Orthorhombic AuAlS2 from first principles

The starting structure is a calculated one from the Alexandria database (agm003033870).

We optimised the atoms and lattice with plane-wave HSE06+D3 in VASP, keeping the symmetry. For comparison we relaxed it with r2SCAN+D3(BJ) (VASP) and the machine-learned potential PET-OMat-S+D3(BJ).

Computing times, on virtual CPUs of a shared Intel Xeon server
Method | k-points | One run
HSE06+D3 (VASP) | 2×2×2 | 3.3 min on 1 CPU
r2SCAN+D3(BJ) (VASP) | 6×6×6 | 4 min on 1 CPU
revTPSS (VASP) | 6×6×6 | 6.3 min on 1 CPU
DD-RSH-CAM (VASP) | 3×3×3 | 2.4 min on 4 CPUs
PET-OMat-S+D3(BJ) | n/a | under 1 s on 1 CPU
One run is the wall time to compute the 8-atom cell from scratch, at fixed geometry with those k-points, plus any analysis of its bands, orbitals and charges, which differs between methods. One run of DD-RSH-CAM (VASP) leaves out the run for its permittivity. Semilocal runs correct the energies, forces and stresses of HSE06+D3 (VASP) for a coarse k-mesh, and a single run's time leaves them out.

The formation energy's elemental references include the S8 molecule. HSE06+D3 (VASP): In tests on layered crystals, this functional mostly had a layer's own lattice within 1%, but put the layers 2 to 3% too far apart. The HSE06+D3 k-mesh is coarse, which can put its gap about 0.1 eV off.

data_AuAlS2
_symmetry_space_group_name_H-M 'Ibam'
_symmetry_Int_Tables_number 72
_cell_length_a 6.346
_cell_length_b 9.17
_cell_length_c 6.024
_cell_angle_alpha 90
_cell_angle_beta 90
_cell_angle_gamma 90
loop_
_atom_site_label
_atom_site_fract_x
_atom_site_fract_y
_atom_site_fract_z
Al1 0 0.5 0.25
S1 0.1872 0.3668 0
Au1 0 0 0

Band gap (eV): HSE06+D3 gives 2.32, r2SCAN+D3(BJ) gives 1.67
Formation energy (eV/atom): r2SCAN+D3(BJ) gives −0.864, PET-OMat-S+D3(BJ) gives −0.754
Volume per atom (Å³): HSE06+D3 gives 21.91, r2SCAN+D3(BJ) gives 21.23, PET-OMat-S+D3(BJ) gives 20.85
Bulk modulus (GPa): HSE06+D3 gives 25, r2SCAN+D3(BJ) gives 32, PET-OMat-S+D3(BJ) gives 32

In HSE06+D3 the gap is indirect; the valence edge is mainly Au d and S p. VdW-DF2 in the program VASP disagrees on the volume per atom, giving 24.30 Å³.

At 0 K, rev-vdW-DF2 in the program VASP finds no imaginary vibration at the zone centre.